Relaxed structures: Rb2Al2Se3S

Hydrostatic pressure was applied to Rb2Al2Se3S. The atoms and the lattice relaxed at each pressure.

Rb2Al2Se3S (P1), at 1 GPa, relaxed in HSE06 (VASP):
8
Lattice="3.803 -5.8788 -0.0217 3.8048 5.8798 -0.0558 -2.4187 -0.0153 5.3899" pbc="T T T"
Se 5.014 -1.262 0.559
Rb 3.202 -4.234 1.274
Al 3.2 0.066 1.348
Se 1.384 -1.303 2.082
S 3.707 1.185 3.226
Al 1.999 -0.044 4.006
Rb 2.045 4.225 3.956
Se 0.205 1.31 4.799

Rb2Al2Se3S (P1), at 1 GPa, relaxed in PBEsol (VASP):
8
Lattice="3.6936 -5.7706 -0.051 3.7086 5.7799 -0.0625 -2.3793 -0.0076 5.3698" pbc="T T T"
Se 4.917 -1.281 0.537
Rb 3.092 -4.165 1.248
Al 3.11 0.074 1.322
Se 1.295 -1.312 2.055
S 3.637 1.208 3.195
Rb 1.976 4.177 3.937
Al 1.927 -0.037 3.972
Se 0.138 1.342 4.76

Rb2Al2Se3S (P1), at 1 GPa, relaxed in r2SCAN (VASP):
8
Lattice="3.7376 -5.8841 -0.0383 3.7437 5.8877 -0.0472 -2.3843 -0.0047 5.3834" pbc="T T T"
Se 4.952 -1.272 0.546
Rb 3.132 -4.23 1.264
Al 3.148 0.069 1.34
Se 1.34 -1.306 2.083
S 3.668 1.201 3.207
Al 1.965 -0.034 3.995
Rb 2.003 4.236 3.966
Se 0.179 1.332 4.791

Rb2Al2Se3S (P1), at 2 GPa, relaxed in HSE06 (VASP):
8
Lattice="3.7052 -5.7867 -0.0545 3.716 5.793 -0.0587 -2.385 -0.0029 5.3585" pbc="T T T"
Se 4.914 -1.269 0.534
Rb 3.102 -4.167 1.242
Al 3.117 0.074 1.32
Se 1.315 -1.301 2.056
S 3.633 1.201 3.183
Rb 1.979 4.178 3.934
Al 1.933 -0.034 3.963
Se 0.152 1.331 4.75

Rb2Al2Se3S (P1), at 2 GPa, relaxed in PBEsol (VASP):
8
Lattice="3.6035 -5.6896 -0.0909 3.6318 5.7068 -0.0644 -2.3562 0.0076 5.3388" pbc="T T T"
Se 4.826 -1.283 0.512
Rb 3.004 -4.105 1.203
Al 3.033 0.084 1.292
Se 1.235 -1.311 2.029
S 3.561 1.233 3.149
Al 1.862 -0.021 3.927
Rb 1.914 4.138 3.918
Se 0.082 1.364 4.705

Rb2Al2Se3S (P1), at 2 GPa, relaxed in r2SCAN (VASP):
8
Lattice="3.654 -5.7946 -0.0763 3.6743 5.8069 -0.0493 -2.3642 0.0096 5.3524" pbc="T T T"
Se 4.868 -1.273 0.524
Rb 3.05 -4.163 1.221
Al 3.077 0.08 1.31
Se 1.283 -1.303 2.055
S 3.599 1.222 3.165
Rb 1.948 4.192 3.945
Al 1.904 -0.02 3.951
Se 0.126 1.351 4.737

Rb2Al2Se3S (P1), at 3 GPa, relaxed in HSE06 (VASP):
8
Lattice="3.6234 -5.7104 -0.0908 3.6531 5.7286 -0.055 -2.3624 0.0121 5.3308" pbc="T T T"
Se 4.837 -1.265 0.516
Rb 3.025 -4.109 1.198
Al 3.051 0.086 1.295
Se 1.264 -1.297 2.035
S 3.567 1.225 3.145
Al 1.878 -0.018 3.925
Rb 1.93 4.147 3.924
Se 0.104 1.351 4.703

Rb2Al2Se3S (P1), at 3 GPa, relaxed in PBEsol (VASP):
8
Lattice="3.5207 -5.6157 -0.1444 3.5841 5.6549 -0.047 -2.3406 0.0334 5.3125" pbc="T T T"
Se 4.755 -1.272 0.496
Rb 2.925 -4.045 1.138
Al 2.972 0.104 1.265
Se 1.192 -1.301 2.011
S 3.495 1.271 3.107
Al 1.809 0.009 3.889
Rb 1.876 4.126 3.924
Se 0.034 1.399 4.655

Rb2Al2Se3S (P1), at 3 GPa, relaxed in r2SCAN (VASP):
8
Lattice="3.577 -5.7173 -0.1224 3.6277 5.7484 -0.0362 -2.3486 0.0312 5.3256" pbc="T T T"
Se 4.801 -1.262 0.509
Rb 2.977 -4.102 1.163
Al 3.02 0.097 1.286
Se 1.241 -1.293 2.036
S 3.538 1.254 3.126
Al 1.855 0.005 3.914
Rb 1.912 4.171 3.945
Se 0.081 1.38 4.688

Rb2Al2Se3S (P1), at 4 GPa, relaxed in HSE06 (VASP):
8
Lattice="3.5503 -5.6437 -0.1335 3.6072 5.6782 -0.0427 -2.3465 0.0327 5.3063" pbc="T T T"
Se 4.773 -1.257 0.502
Rb 2.956 -4.056 1.145
Al 2.996 0.101 1.272
Se 1.224 -1.289 2.018
S 3.509 1.255 3.108
Al 1.831 0.006 3.891
Rb 1.893 4.131 3.925
Se 0.062 1.378 4.658

Rb2Al2Se3S (P1), at 4 GPa, relaxed in PBEsol (VASP):
8
Lattice="3.4381 -5.5438 -0.2106 3.5582 5.6173 -0.0107 -2.3276 0.0698 5.2888" pbc="T T T"
Se 4.697 -1.251 0.487
Rb 2.846 -3.983 1.056
Al 2.921 0.133 1.243
Se 1.162 -1.282 2.002
S 3.436 1.323 3.066
Al 1.765 0.054 3.856
Rb 1.858 4.133 3.954
Se -0.009 1.448 4.606

Rb2Al2Se3S (P1), at 4 GPa, relaxed in r2SCAN (VASP):
8
Lattice="3.4988 -5.6434 -0.1844 3.6015 5.7059 -0.0014 -2.335 0.0665 5.3015" pbc="T T T"
Se 4.745 -1.244 0.501
Rb 2.899 -4.038 1.087
Al 2.971 0.124 1.265
Se 1.208 -1.271 2.025
S 3.486 1.3 3.089
Al 1.813 0.047 3.883
Rb 1.896 4.173 3.972
Se 0.043 1.425 4.641
